Relaxed structures from a DFT study of Ga on Ta's site in LiTaO3 (R3c)

They can include metastable forms and reference structures, such as a clean host or a free molecule. Learned potentials proposed many of the starting structures, and made any amorphous part.

A periodic cell (GaLi16O48Ta15, charge +2), relaxed in r2SCAN:
80
Lattice="5.1374 -8.8982 0 -5.1374 -8.8982 0 -5.1374 -2.9661 -9.201" pbc="T T T"
Li -2.661 -16.33 -9.189
Li -7.693 -16.108 -9.135
Li -5.136 -11.912 -9.13
Ta -2.749 -10.093 -8.731
Ta -5.252 -6.126 -8.609
Ta -5.155 -14.853 -8.493
Ta -7.738 -10.415 -8.467
O -1.717 -15.135 -7.581
O -4.267 -19.507 -7.533
O -4.172 -16.163 -7.5
O -6.817 -15.035 -7.543
O -4.52 -13.302 -7.549
O -6.692 -11.702 -7.512
O -4.167 -10.582 -7.545
O -7.068 -8.891 -7.505
O -1.935 -8.87 -7.512
O -4.157 -7.246 -7.529
O -4.841 -4.425 -7.381
Li -2.755 -13.601 -6.885
Li -0.068 -8.882 -6.945
Li -5.129 -8.923 -6.81
O -0.884 -12.811 -6.702
Li -2.527 -4.417 -6.738
Ta -2.572 -16.384 -6.193
Ta -5.112 -11.874 -6.204
Ta -2.565 -7.378 -6.172
Ga 0.371 -11.408 -5.93
O -3.134 -14.766 -5.251
O -3.386 -12.102 -5.32
O -3.576 -17.657 -5.184
O -6.07 -13.181 -5.198
O -0.742 -13.135 -5.232
O -5.714 -10.335 -5.233
O -0.73 -10.222 -5.175
O -3.57 -8.704 -5.21
O -6.083 -7.642 -5.195
O -0.929 -7.567 -5.201
O -3.197 -5.831 -5.247
O -3.254 -3.073 -5.19
Li -5.108 -14.827 -4.722
Li -2.576 -10.388 -4.668
Li -5.085 -5.988 -4.576
Li -7.583 -10.325 -4.483
Ta -2.637 -13.313 -3.879
Ta -5.106 -8.914 -3.884
Ta -0.063 -8.915 -3.886
Ta -2.6 -4.362 -3.894
O -1.542 -14.621 -2.982
O -1.636 -18.039 -2.933
Li -2.523 -16.313 -2.878
O -4.241 -13.507 -2.949
O 0.926 -13.534 -2.918
O -1.93 -11.804 -2.927
O -4.121 -10.235 -2.921
O 0.988 -10.167 -2.866
O -1.665 -9.046 -2.859
O -4.523 -7.358 -2.912
O 0.682 -7.327 -2.936
O -1.613 -5.807 -2.949
O -1.908 -2.923 -2.843
Li -5.158 -11.813 -2.319
Li -2.663 -7.426 -2.256
Li -0.005 -11.844 -2.241
Ta -0.149 -6.016 -1.743
Ta -0.017 -14.829 -1.585
Ta -2.562 -10.371 -1.587
Ta 2.558 -10.359 -1.55
O -0.736 -4.434 -0.69
O -1.014 -16.14 -0.556
O -0.666 -13.294 -0.634
O 1.546 -11.694 -0.614
O -0.936 -10.6 -0.622
O -3.215 -8.841 -0.613
O -0.989 -7.261 -0.613
O -3.513 -6.155 -0.621
O 1.582 -5.906 -0.644
O -0.943 -1.672 -0.57
O -3.625 -11.621 -0.543
O 1.988 -8.836 -0.498
Li -5.088 -8.885 -0.064

A periodic cell (GaLi38O114Ta37, charge -2), relaxed in r2SCAN:
190
Lattice="7.706 10.3812 4.6005 12.8434 -1.483 -4.6005 -5.1374 11.8642 -4.6005" pbc="T T T"
Li 7.705 10.384 -8.99
O 8.334 8.943 -7.508
O 6.149 10.559 -7.509
O 8.639 11.646 -7.508
Li 5.236 8.926 -6.841
Li 10.206 8.962 -6.833
Li 7.689 13.259 -6.84
Ta 10.274 5.933 -6.184
Ta 2.573 10.383 -6.184
Ga 7.708 10.383 -6.182
Ta 10.277 14.829 -6.184
O 12.205 3.012 -5.234
O 9.273 4.6 -5.234
O 6.78 5.727 -5.238
O 11.927 5.721 -5.236
O 4.479 7.45 -5.226
O 9.632 7.437 -5.205
O 1.562 9.06 -5.235
O 6.669 9.06 -5.214
O 11.862 9.052 -5.226
O 9.372 10.144 -5.213
O -0.924 10.175 -5.234
O 4.194 10.191 -5.202
O 1.919 11.92 -5.236
O 7.082 11.942 -5.212
O 12.204 11.906 -5.238
O 4.141 13.514 -5.237
O 9.298 13.522 -5.204
O 6.783 14.645 -5.227
O 11.933 14.628 -5.235
O 9.637 16.368 -5.236
O 11.844 17.962 -5.233
Li 10.278 2.957 -4.569
Li 2.579 7.429 -4.563
Li 12.829 7.415 -4.564
Li 7.695 7.46 -4.648
Li 10.246 11.833 -4.639
Li -0.006 11.867 -4.569
Li 5.182 11.855 -4.633
Li 7.716 16.3 -4.564
Li 12.853 16.32 -4.568
Ta 7.703 4.457 -3.889
Ta 12.869 4.45 -3.899
Ta -0.011 8.877 -3.899
Ta 5.226 8.909 -3.939
Ta 10.224 8.97 -3.938
Ta 2.578 13.348 -3.89
Ta 7.672 13.268 -3.939
Ta 12.841 13.341 -3.89
Ta 10.263 17.818 -3.899
Ta 10.301 -0.031 -3.849
Ta -2.608 13.341 -3.849
Ta 15.429 17.836 -3.85
O 8.619 -0.203 -2.928
O 5.789 1.534 -2.93
O 10.917 1.543 -2.933
O 3.575 3.124 -2.93
O 8.707 3.133 -2.934
O 13.849 3.119 -2.927
O 6.059 4.247 -2.936
O 11.207 4.249 -2.939
O 3.216 5.965 -2.922
O 8.357 5.975 -2.922
O 13.498 5.98 -2.933
O 0.998 7.57 -2.932
O 6.143 7.559 -2.911
O 11.296 7.593 -2.935
O -1.654 8.696 -2.928
O 3.497 8.669 -2.936
O 8.63 8.694 -2.902
O 13.779 8.702 -2.922
O 0.646 10.42 -2.939
O 5.784 10.429 -2.903
O 10.935 10.441 -2.912
O 16.06 10.434 -2.932
O -1.553 12.023 -2.931
O 3.567 12.024 -2.922
O 8.709 12.026 -2.901
O 13.845 12.023 -2.935
O 0.929 13.142 -2.935
O 6.043 13.149 -2.913
O 11.199 13.149 -2.922
O 16.33 13.147 -2.93
O -1.916 14.886 -2.928
O 3.218 14.879 -2.937
O 8.33 14.886 -2.936
O 13.486 14.873 -2.935
O 1.002 16.468 -2.929
O 6.127 16.481 -2.921
O 11.269 16.48 -2.938
O 16.419 16.465 -2.927
O 3.487 17.59 -2.932
O 8.626 17.599 -2.932
O 13.758 17.581 -2.933
O 10.927 19.333 -2.928
Li 7.713 1.487 -2.275
Li 0.008 5.93 -2.268
Li 5.14 5.928 -2.269
Li 15.411 5.94 -2.268
Li 10.286 5.952 -2.295
Li 2.582 10.362 -2.296
Li 7.707 10.382 -2.283
Li 12.847 10.384 -2.269
Li 0.002 14.822 -2.275
Li 5.134 14.831 -2.269
Li 10.253 14.829 -2.295
Li 15.406 14.834 -2.275
Li 7.701 19.274 -2.268
Ta 0.003 2.957 -1.582
Ta 5.134 2.956 -1.579
Ta 10.289 2.978 -1.596
Ta 2.598 7.448 -1.617
Ta 7.705 7.414 -1.593
Ta 12.803 7.423 -1.617
Ta 17.99 7.421 -1.581
Ta 0.006 11.847 -1.596
Ta 5.139 11.867 -1.592
Ta 10.279 11.864 -1.592
Ta 15.426 11.866 -1.579
Ta 2.563 16.323 -1.579
Ta 7.722 16.273 -1.617
Ta 12.828 16.319 -1.596
Ta 5.131 20.767 -1.581
O 1.928 0.049 -0.622
O 4.141 1.645 -0.634
O 1.652 2.76 -0.627
O 6.791 2.765 -0.632
O 4.499 4.501 -0.63
O 9.628 4.504 -0.634
O 1.573 6.103 -0.636
O 6.71 6.087 -0.619
O 11.841 6.089 -0.627
O 4.224 7.21 -0.624
O 9.355 7.211 -0.626
O 14.482 7.209 -0.636
O 7.063 8.944 -0.62
O 17.338 8.95 -0.627
O 1.924 8.952 -0.629
O 12.198 8.952 -0.624
O 4.138 10.542 -0.625
O 9.277 10.543 -0.619
O 14.407 10.544 -0.629
O 19.548 10.544 -0.622
O 1.657 11.66 -0.634
O 6.785 11.661 -0.62
O 11.928 11.666 -0.62
O 17.058 11.662 -0.635
O 4.487 13.395 -0.621
O 9.631 13.396 -0.627
O 14.764 13.398 -0.632
O 1.57 14.985 -0.631
O 6.703 14.986 -0.623
O 11.84 14.983 -0.633
O 4.219 16.102 -0.631
O 9.36 16.108 -0.628
O 1.925 17.84 -0.636
O 7.07 17.836 -0.637
O 4.135 19.437 -0.626
O 1.649 20.555 -0.622
Li 7.71 4.446 0.031
Li 2.578 4.453 0.023
Li 5.14 8.9 0.028
Li 10.275 8.897 0.028
Li 15.407 8.903 0.023
Li 2.567 13.347 0.031
Li 7.709 13.346 0.028
Li 12.847 13.351 0.031
Li 5.138 17.788 0.023
Ta 5.142 5.934 0.714
Ta 10.272 5.935 0.708
Ta 2.573 10.384 0.708
Ta 7.707 10.381 0.713
Ta 12.841 10.383 0.714
Ta 5.139 14.827 0.714
Ta 10.276 14.827 0.708
O 3.494 5.734 1.668
O 5.789 7.465 1.673
O 10.916 7.468 1.668
O 3.578 9.062 1.669
O 8.705 9.055 1.675
O 13.84 9.058 1.669
O 6.059 10.182 1.674
O 11.193 10.18 1.674
O 8.358 11.911 1.673
O 6.14 13.503 1.675
O 8.628 14.619 1.668
O 5.788 16.356 1.667
Li 7.706 7.409 2.349
Li 5.134 11.868 2.349
Li 10.281 11.867 2.349

A periodic cell (GaLi38O114Ta37, atomic moments summing to 1.7 μB), relaxed in r2SCAN:
190
Lattice="7.706 10.3812 4.6005 12.8434 -1.483 -4.6005 -5.1374 11.8642 -4.6005" pbc="T T T"
Li 7.701 10.38 -9.111
O 8.368 8.946 -7.543
O 6.133 10.524 -7.545
O 8.616 11.673 -7.542
Li 5.148 8.918 -6.904
Li 10.246 8.893 -6.892
Li 7.721 13.33 -6.9
Ga 7.705 10.382 -6.367
Ta 10.272 5.927 -6.181
Ta 2.568 10.382 -6.181
Ta 10.278 14.827 -6.181
O 12.203 3.013 -5.224
O 9.282 4.602 -5.219
O 6.806 5.729 -5.223
O 11.924 5.727 -5.219
O 4.57 7.504 -5.24
O 9.633 7.454 -5.212
O 1.567 9.056 -5.218
O 6.76 9.096 -5.201
O 11.768 9.101 -5.239
O -0.923 10.173 -5.222
O 4.208 10.177 -5.21
O 9.292 10.202 -5.202
O 7.065 11.843 -5.2
O 1.916 11.908 -5.222
O 12.186 11.928 -5.224
O 4.129 13.486 -5.221
O 9.278 13.511 -5.211
O 6.784 14.537 -5.24
O 11.924 14.633 -5.22
O 9.63 16.361 -5.22
O 11.841 17.958 -5.221
Li 10.279 2.951 -4.572
Li 2.592 7.421 -4.576
Li 7.725 7.428 -4.583
Li 12.827 7.429 -4.576
Li 5.142 11.841 -4.573
Li -0.013 11.866 -4.572
Li 10.251 11.87 -4.574
Li 7.701 16.288 -4.577
Li 12.854 16.321 -4.572
Ta 10.288 -0.033 -3.87
Ta 7.705 4.448 -3.882
Ta 12.842 4.447 -3.88
Ta -0.002 8.897 -3.879
Ta 5.131 8.913 -3.862
Ta 10.264 8.883 -3.861
Ta -2.607 13.349 -3.87
Ta 2.568 13.346 -3.882
Ta 7.722 13.344 -3.862
Ta 12.842 13.345 -3.882
Ta 10.274 17.795 -3.88
Ta 15.433 17.825 -3.87
O 8.624 -0.211 -2.921
O 5.78 1.531 -2.924
O 10.925 1.514 -2.927
O 3.575 3.133 -2.926
O 8.708 3.115 -2.923
O 13.847 3.128 -2.918
O 6.063 4.243 -2.924
O 11.2 4.23 -2.914
O 3.216 5.991 -2.932
O 8.353 5.978 -2.92
O 13.488 5.979 -2.922
O 1.001 7.575 -2.919
O 6.135 7.579 -2.911
O 11.273 7.566 -2.919
O -1.648 8.69 -2.919
O 3.485 8.698 -2.921
O 8.618 8.704 -2.912
O 13.752 8.688 -2.931
O 0.631 10.431 -2.915
O 5.796 10.431 -2.913
O 10.919 10.423 -2.915
O 16.048 10.429 -2.928
O -1.585 12.027 -2.924
O 3.569 12.022 -2.918
O 8.703 12.01 -2.912
O 13.842 12.027 -2.923
O 0.911 13.145 -2.925
O 6.063 13.142 -2.913
O 11.195 13.143 -2.92
O 16.333 13.14 -2.923
O -1.926 14.882 -2.922
O 3.211 14.874 -2.925
O 8.359 14.879 -2.921
O 13.496 14.883 -2.926
O 1.003 16.474 -2.922
O 6.148 16.465 -2.929
O 11.285 16.484 -2.912
O 16.419 16.472 -2.919
O 3.493 17.582 -2.927
O 8.627 17.59 -2.921
O 13.776 17.603 -2.926
O 10.917 19.327 -2.92
Li 7.698 1.473 -2.27
Li -0.002 5.931 -2.263
Li 5.135 5.928 -2.266
Li 10.276 5.918 -2.261
Li 15.411 5.929 -2.263
Li 2.557 10.384 -2.262
Li 12.845 10.379 -2.266
Li -0.005 14.838 -2.27
Li 5.135 14.831 -2.266
Li 10.284 14.836 -2.261
Li 15.422 14.827 -2.27
Li 7.706 19.278 -2.263
Li 7.706 10.379 -2.243
Ta 10.257 2.942 -1.596
Ta -0.003 2.96 -1.582
Ta 5.13 2.956 -1.572
Ta 2.564 7.409 -1.576
Ta 7.698 7.408 -1.576
Ta 12.85 7.411 -1.576
Ta 17.985 7.412 -1.581
Ta -0.012 11.888 -1.597
Ta 5.137 11.872 -1.575
Ta 10.284 11.858 -1.575
Ta 15.422 11.86 -1.573
Ta 2.565 16.322 -1.572
Ta 7.704 16.318 -1.575
Ta 12.872 16.307 -1.597
Ta 5.135 20.765 -1.581
O 1.93 0.049 -0.63
O 4.133 1.646 -0.623
O 1.649 2.765 -0.628
O 6.788 2.758 -0.624
O 4.494 4.501 -0.626
O 9.649 4.477 -0.621
O 1.569 6.087 -0.62
O 6.705 6.087 -0.619
O 11.846 6.085 -0.623
O 4.215 7.211 -0.623
O 9.355 7.198 -0.625
O 14.494 7.212 -0.621
O 1.917 8.946 -0.626
O 7.065 8.944 -0.617
O 12.199 8.943 -0.624
O 17.331 8.944 -0.629
O 4.127 10.545 -0.623
O 9.273 10.543 -0.615
O 14.406 10.539 -0.623
O 19.542 10.544 -0.629
O 1.621 11.651 -0.62
O 6.784 11.656 -0.616
O 11.926 11.66 -0.62
O 17.057 11.654 -0.624
O 4.489 13.397 -0.621
O 9.639 13.4 -0.626
O 14.768 13.398 -0.625
O 1.565 14.987 -0.623
O 6.707 14.989 -0.622
O 11.849 15.015 -0.619
O 4.22 16.104 -0.625
O 9.358 16.114 -0.625
O 1.93 17.843 -0.625
O 7.058 17.845 -0.622
O 4.14 19.434 -0.627
O 1.647 20.549 -0.63
Li 2.572 4.445 0.036
Li 7.712 4.443 0.036
Li 5.136 8.9 0.036
Li 10.273 8.892 0.036
Li 15.413 8.9 0.036
Li 2.562 13.342 0.036
Li 7.711 13.346 0.036
Li 12.845 13.353 0.036
Li 5.134 17.793 0.036
Ta 5.133 5.929 0.722
Ta 10.277 5.93 0.722
Ta 2.564 10.378 0.721
Ta 7.705 10.379 0.729
Ta 12.845 10.377 0.722
Ta 5.136 14.832 0.722
Ta 10.273 14.833 0.722
O 3.489 5.728 1.68
O 5.78 7.464 1.672
O 10.923 7.46 1.674
O 3.566 9.056 1.677
O 8.707 9.053 1.679
O 13.843 9.056 1.681
O 6.054 10.177 1.678
O 11.194 10.173 1.674
O 8.354 11.913 1.677
O 6.141 13.507 1.675
O 8.627 14.629 1.675
O 5.784 16.36 1.679
Li 7.705 7.407 2.338
Li 5.131 11.865 2.338
Li 10.279 11.866 2.338

A periodic cell (GaLi38O114Ta37, charge +2), relaxed in r2SCAN:
190
Lattice="7.706 10.3812 4.6005 12.8434 -1.483 -4.6005 -5.1374 11.8642 -4.6005" pbc="T T T"
O 6.126 10.521 -7.6
O 8.618 11.867 -7.594
O 8.525 8.862 -7.457
Li 5.09 8.936 -7.057
Li 10.436 8.894 -6.911
Li 7.706 13.576 -6.905
Ga 7.499 10.997 -6.472
Ta 10.286 5.889 -6.201
Ta 2.582 10.371 -6.209
Ta 10.277 14.839 -6.189
O 8.025 9.09 -6.085
O 9.073 9.915 -5.45
O 11.754 9.109 -5.256
O 4.311 10.142 -5.274
O 12.2 3.016 -5.214
O 9.281 4.582 -5.228
O 6.816 5.729 -5.229
O 11.95 5.718 -5.246
O 9.68 7.383 -5.177
O 4.592 7.537 -5.218
O 1.607 9.072 -5.202
O -0.92 10.183 -5.223
O 1.948 11.904 -5.221
O 12.188 11.946 -5.217
O 4.133 13.513 -5.212
O 9.255 13.527 -5.241
O 11.922 14.636 -5.221
O 6.783 14.679 -5.23
O 9.642 16.382 -5.221
O 11.851 17.968 -5.216
O 6.933 11.988 -5.117
Li 10.28 2.971 -4.571
Li 2.522 7.371 -4.604
Li 12.839 7.433 -4.583
Li -0.001 11.863 -4.581
Li 7.709 16.325 -4.591
Li 12.769 16.296 -4.593
Li 7.825 7.258 -4.475
Li 5.111 11.864 -4.536
Li 10.33 12.049 -4.452
Ta 15.371 17.636 -3.98
Ta 10.252 0.045 -3.917
Ta 7.713 4.427 -3.881
Ta 12.806 4.472 -3.872
Ta 10.289 8.82 -3.868
Ta 0.004 8.895 -3.883
Ta 2.556 13.325 -3.906
Ta -2.551 13.396 -3.91
Ta 7.664 13.354 -3.889
Ta 12.86 13.378 -3.882
Ta 10.266 17.791 -3.883
Ta 4.943 8.923 -3.789
O 6.15 7.653 -3.017
O 8.589 8.696 -2.988
O 5.78 10.433 -2.966
O 10.834 10.458 -3.033
O 1.014 16.489 -2.955
O 8.631 -0.191 -2.923
O 5.77 1.542 -2.938
O 10.932 1.532 -2.916
O 8.709 3.111 -2.922
O 3.581 3.153 -2.943
O 13.863 3.179 -2.921
O 11.175 4.247 -2.921
O 6.062 4.252 -2.927
O 3.211 6.036 -2.946
O 8.336 5.985 -2.94
O 13.47 5.995 -2.916
O 1.001 7.577 -2.909
O 11.257 7.561 -2.899
O -1.642 8.668 -2.933
O 13.734 8.699 -2.929
O 3.387 8.777 -2.865
O 0.606 10.445 -2.913
O 16.042 10.43 -2.922
O 3.564 12.02 -2.932
O 13.845 12.039 -2.929
O -1.583 12.072 -2.924
O 8.717 12.062 -2.936
O 16.326 13.141 -2.929
O 0.915 13.154 -2.923
O 6.048 13.178 -2.873
O 11.209 13.16 -2.929
O -1.901 14.927 -2.947
O 3.225 14.874 -2.934
O 8.343 14.917 -2.939
O 13.503 14.924 -2.933
O 16.411 16.427 -2.932
O 6.121 16.499 -2.913
O 11.313 16.518 -2.91
O 3.476 17.612 -2.916
O 8.633 17.618 -2.92
O 13.821 17.676 -2.871
O 10.915 19.352 -2.945
Li 7.691 1.485 -2.277
Li -0.011 5.928 -2.283
Li 15.41 5.935 -2.27
Li 5.141 5.955 -2.292
Li 7.7 10.399 -2.326
Li 12.81 10.393 -2.298
Li 5.155 14.842 -2.26
Li -0.003 14.861 -2.284
Li 10.269 14.854 -2.279
Li 7.69 19.284 -2.262
Li 10.25 5.918 -2.236
Li 2.491 10.447 -2.194
Li 15.42 14.803 -2.246
Ta 0.005 2.983 -1.589
Ta 5.136 2.993 -1.592
Ta 10.259 2.976 -1.561
Ta 7.697 7.443 -1.592
Ta 12.869 7.423 -1.557
Ta 17.986 7.419 -1.578
Ta -0.014 11.909 -1.587
Ta 5.128 11.876 -1.578
Ta 10.258 11.877 -1.584
Ta 15.396 11.868 -1.594
Ta 2.598 16.251 -1.646
Ta 7.703 16.303 -1.602
Ta 12.879 16.329 -1.573
Ta 5.144 20.805 -1.578
Ta 2.515 7.379 -1.527
O 1.675 2.79 -0.677
O 6.671 6.123 -0.675
O 11.921 11.633 -0.662
O 1.909 0.068 -0.61
O 4.138 1.655 -0.639
O 6.782 2.756 -0.631
O 4.485 4.513 -0.63
O 9.611 4.514 -0.625
O 1.564 6.055 -0.602
O 11.834 6.111 -0.612
O 4.205 7.231 -0.638
O 9.336 7.228 -0.638
O 14.507 7.229 -0.622
O 1.897 8.931 -0.594
O 12.191 8.949 -0.618
O 7.051 8.961 -0.637
O 17.343 8.954 -0.63
O 9.272 10.544 -0.639
O 14.416 10.543 -0.616
O 4.111 10.55 -0.623
O 19.54 10.562 -0.65
O 1.616 11.65 -0.622
O 6.776 11.66 -0.634
O 17.058 11.677 -0.636
O 4.47 13.391 -0.618
O 9.648 13.409 -0.625
O 14.755 13.4 -0.631
O 1.562 14.996 -0.64
O 6.688 15 -0.635
O 11.859 15.046 -0.612
O 4.21 16.117 -0.635
O 9.36 16.104 -0.644
O 1.88 17.807 -0.619
O 7.09 17.864 -0.635
O 4.129 19.493 -0.559
O 1.662 20.541 -0.617
Li 7.68 4.472 -0.019
Li 5.131 8.912 0.045
Li 10.268 8.908 0.042
Li 15.425 8.904 0.027
Li 2.555 13.341 0.037
Li 12.827 13.35 0.022
Li 7.703 13.359 0.018
Li 5.18 17.8 0.013
Li 2.569 4.451 0.051
Ta 5.13 5.951 0.71
Ta 10.268 5.951 0.723
Ta 2.561 10.376 0.731
Ta 7.703 10.396 0.712
Ta 12.849 10.39 0.711
Ta 5.128 14.82 0.714
Ta 10.269 14.861 0.721
O 3.498 5.755 1.681
O 5.787 7.479 1.666
O 10.892 7.479 1.691
O 3.567 9.065 1.688
O 8.712 9.078 1.678
O 13.857 9.072 1.696
O 6.066 10.18 1.678
O 11.2 10.191 1.687
O 8.351 11.931 1.655
O 6.143 13.513 1.66
O 8.623 14.653 1.664
O 5.795 16.348 1.664
Li 7.694 7.462 2.271
Li 5.145 11.869 2.31
Li 10.274 11.903 2.304
Li 7.661 10.399 4.528

A periodic cell (GaLi38O114Ta37, charge -1, atomic moments summing to 0.8 μB), relaxed in r2SCAN:
190
Lattice="7.706 10.3812 4.6005 12.8434 -1.483 -4.6005 -5.1374 11.8642 -4.6005" pbc="T T T"
Li 7.713 10.37 -9.055
O 8.345 8.966 -7.52
O 6.148 10.543 -7.484
O 8.64 11.686 -7.532
Li 5.114 8.918 -6.952
Li 10.213 8.943 -6.831
Li 7.688 13.292 -6.84
Ga 7.767 10.459 -6.262
Ta 10.28 5.932 -6.179
Ta 2.572 10.384 -6.184
Ta 10.283 14.825 -6.18
O 4.575 7.515 -5.251
O 12.202 3.009 -5.221
O 9.28 4.599 -5.226
O 6.799 5.727 -5.236
O 11.934 5.715 -5.229
O 9.642 7.437 -5.202
O 6.805 9.046 -5.163
O 1.58 9.057 -5.219
O 11.85 9.062 -5.22
O -0.915 10.173 -5.229
O 4.232 10.167 -5.226
O 9.364 10.151 -5.215
O 1.931 11.913 -5.225
O 7.096 11.938 -5.214
O 12.204 11.914 -5.227
O 4.143 13.505 -5.223
O 9.303 13.524 -5.199
O 6.784 14.641 -5.224
O 11.935 14.636 -5.225
O 9.638 16.367 -5.231
O 11.846 17.965 -5.225
Li 10.276 2.95 -4.562
Li 2.579 7.411 -4.584
Li 7.751 7.375 -4.571
Li 12.823 7.418 -4.557
Li 5.195 11.841 -4.638
Li 10.252 11.839 -4.591
Li 0.002 11.865 -4.567
Li 7.711 16.302 -4.563
Li 12.859 16.329 -4.576
Ta 7.707 4.443 -3.883
Ta 12.838 4.441 -3.87
Ta -0.01 8.877 -3.893
Ta 10.222 8.97 -3.934
Ta 2.579 13.349 -3.878
Ta 7.68 13.27 -3.934
Ta 12.843 13.336 -3.891
Ta -2.588 13.35 -3.862
Ta 10.255 17.809 -3.902
Ta 15.445 17.844 -3.853
Ta 10.311 -0.033 -3.84
Ta 5.089 8.899 -3.845
O 8.632 -0.205 -2.916
O 5.792 1.536 -2.924
O 10.918 1.542 -2.924
O 3.58 3.138 -2.927
O 8.706 3.127 -2.921
O 13.842 3.122 -2.912
O 6.06 4.248 -2.93
O 11.188 4.252 -2.925
O 3.216 5.999 -2.932
O 8.342 5.987 -2.929
O 13.487 5.978 -2.93
O 0.997 7.569 -2.914
O 6.111 7.58 -2.902
O 11.281 7.605 -2.928
O -1.649 8.697 -2.92
O 3.457 8.706 -2.918
O 8.605 8.695 -2.918
O 13.775 8.7 -2.924
O 0.64 10.423 -2.93
O 5.808 10.418 -2.935
O 10.926 10.449 -2.916
O 16.062 10.432 -2.927
O -1.558 12.032 -2.923
O 3.571 12.014 -2.921
O 8.717 12.035 -2.896
O 13.85 12.029 -2.927
O 0.928 13.142 -2.927
O 6.047 13.14 -2.917
O 16.337 13.141 -2.924
O 11.207 13.156 -2.914
O -1.909 14.893 -2.929
O 3.217 14.878 -2.926
O 8.328 14.883 -2.933
O 13.497 14.887 -2.932
O 1.003 16.476 -2.923
O 6.125 16.48 -2.917
O 11.28 16.499 -2.921
O 16.424 16.475 -2.92
O 3.487 17.594 -2.926
O 8.622 17.596 -2.931
O 13.772 17.611 -2.928
O 10.911 19.34 -2.938
Li 7.714 1.482 -2.266
Li -0.005 5.925 -2.262
Li 5.133 5.926 -2.261
Li 15.407 5.941 -2.267
Li 10.273 5.958 -2.285
Li 2.55 10.39 -2.255
Li 7.717 10.386 -2.268
Li 12.846 10.386 -2.268
Li 0.008 14.83 -2.272
Li 5.137 14.828 -2.267
Li 10.257 14.839 -2.289
Li 15.424 14.83 -2.274
Li 7.705 19.274 -2.265
Ta 0.004 2.959 -1.574
Ta 5.141 2.961 -1.575
Ta 10.28 2.969 -1.576
Ta 2.549 7.4 -1.564
Ta 7.703 7.42 -1.583
Ta 12.802 7.428 -1.611
Ta 17.992 7.42 -1.578
Ta 0.001 11.853 -1.592
Ta 5.141 11.874 -1.591
Ta 10.282 11.867 -1.584
Ta 15.433 11.862 -1.571
Ta 2.568 16.331 -1.57
Ta 7.718 16.271 -1.613
Ta 12.867 16.306 -1.612
Ta 5.142 20.771 -1.581
O 1.937 0.054 -0.623
O 4.146 1.646 -0.629
O 1.66 2.766 -0.631
O 6.794 2.762 -0.624
O 4.498 4.504 -0.627
O 9.624 4.505 -0.628
O 1.57 6.073 -0.615
O 6.702 6.093 -0.623
O 11.834 6.092 -0.626
O 4.211 7.215 -0.624
O 9.347 7.216 -0.623
O 14.476 7.209 -0.636
O 1.917 8.94 -0.617
O 17.347 8.947 -0.612
O 7.061 8.95 -0.617
O 12.2 8.957 -0.619
O 4.137 10.537 -0.635
O 9.278 10.549 -0.615
O 14.413 10.541 -0.623
O 19.556 10.541 -0.611
O 1.654 11.657 -0.63
O 6.785 11.658 -0.623
O 11.932 11.669 -0.616
O 17.062 11.654 -0.622
O 4.491 13.386 -0.619
O 9.646 13.406 -0.618
O 14.768 13.398 -0.628
O 1.571 14.991 -0.625
O 6.703 14.981 -0.62
O 11.85 15.025 -0.62
O 4.222 16.101 -0.625
O 9.362 16.109 -0.629
O 1.933 17.848 -0.625
O 7.077 17.835 -0.629
O 4.145 19.443 -0.622
O 1.656 20.561 -0.625
Li 2.581 4.44 0.042
Li 7.707 4.451 0.037
Li 5.138 8.901 0.039
Li 10.276 8.902 0.032
Li 15.413 8.897 0.027
Li 2.567 13.348 0.036
Li 7.714 13.345 0.031
Li 12.846 13.359 0.035
Li 5.145 17.789 0.026
Ta 5.139 5.935 0.72
Ta 10.274 5.935 0.716
Ta 2.575 10.384 0.717
Ta 7.707 10.384 0.721
Ta 12.848 10.387 0.717
Ta 5.144 14.83 0.721
Ta 10.273 14.836 0.717
O 3.49 5.738 1.672
O 5.788 7.469 1.673
O 10.919 7.47 1.67
O 3.579 9.063 1.676
O 8.708 9.061 1.681
O 13.847 9.064 1.685
O 6.059 10.187 1.68
O 11.199 10.182 1.676
O 8.357 11.917 1.675
O 6.144 13.505 1.682
O 8.63 14.63 1.679
O 5.789 16.358 1.673
Li 7.708 7.415 2.347
Li 10.283 11.873 2.341
Li 5.137 11.869 2.355
